Monoclinic Ag4SbAs3Se4 from first principles

Ag4SbAs3Se4 was derived from AgSbSe (Pnma) by replacing 75% of the Sb by As in an ordered pattern.

How was it computed?
r2SCAN: meta-GGA DFT (VASP), gave the structure
PBEsol: plane-wave DFT (VASP), relaxed for itself

Computing times, on virtual CPUs of a shared Intel Xeon server
Method | k-points | One run
r2SCAN (VASP) | 2×7×5 | 3.1 min on 4 CPUs
PBEsol (VASP) | 2×7×5 | 3.8 min on 1 CPU
One run is the wall time to compute the 12-atom cell from scratch, at fixed geometry with those k-points, plus any analysis of its bands, orbitals and charges, which differs between methods.

Optical values are for the mean permittivity over polarisations, from direct transitions, broadened by 0.1 eV or more, and lack excitons, local fields and phonons. They have a k-mesh of their own (4×10×8), which can leave them a few per cent off. In tests on known crystals, the index and extinction at 193 nm were typically 0.1 off, and at times 0.6. The density of states is a broadened average over interpolated bands, and can be 20% or more from the value at the Fermi level itself.

Where are the atoms?
data_Ag4SbAs3Se4
_symmetry_space_group_name_H-M 'Pm'
_symmetry_Int_Tables_number 6
_cell_length_a 6.207
_cell_length_b 4.121
_cell_length_c 12.462
_cell_angle_alpha 90
_cell_angle_beta 90.1
_cell_angle_gamma 90
loop_
_atom_site_label
_atom_site_fract_x
_atom_site_fract_y
_atom_site_fract_z
Se1 0.691 0 0.3301
Se2 0.303 0.5 0.6632
Se3 0.194 0.5 0.1531
Se4 0.806 0 0.8471
Ag1 0.9311 0 0.154
Ag2 0.0725 0.5 0.8436
Ag3 0.4245 0.5 0.333
Ag4 0.5642 0 0.6739
As1 0.6223 0 0.0142
As2 0.3773 0.5 0.986
As3 0.1469 0.5 0.4871
Sb1 0.8672 0 0.5148

What does the calculation predict?
Property | r2SCAN | PBEsol
Formation energy (eV/atom) | −0.104 | −0.024
Volume per atom (Å³) | 26.57 | 25.75
Reflectance at 589 nm (%) | 33.8 | 38.7
Refractive index at 589 nm | 3.44 | 3.51
Extinction coefficient at 193 nm | 1.52 | 1.88
Density of states within 0.4 eV of E_F (states/eV per atom) | 0.11 | 0.15

It has no band gap in r2SCAN.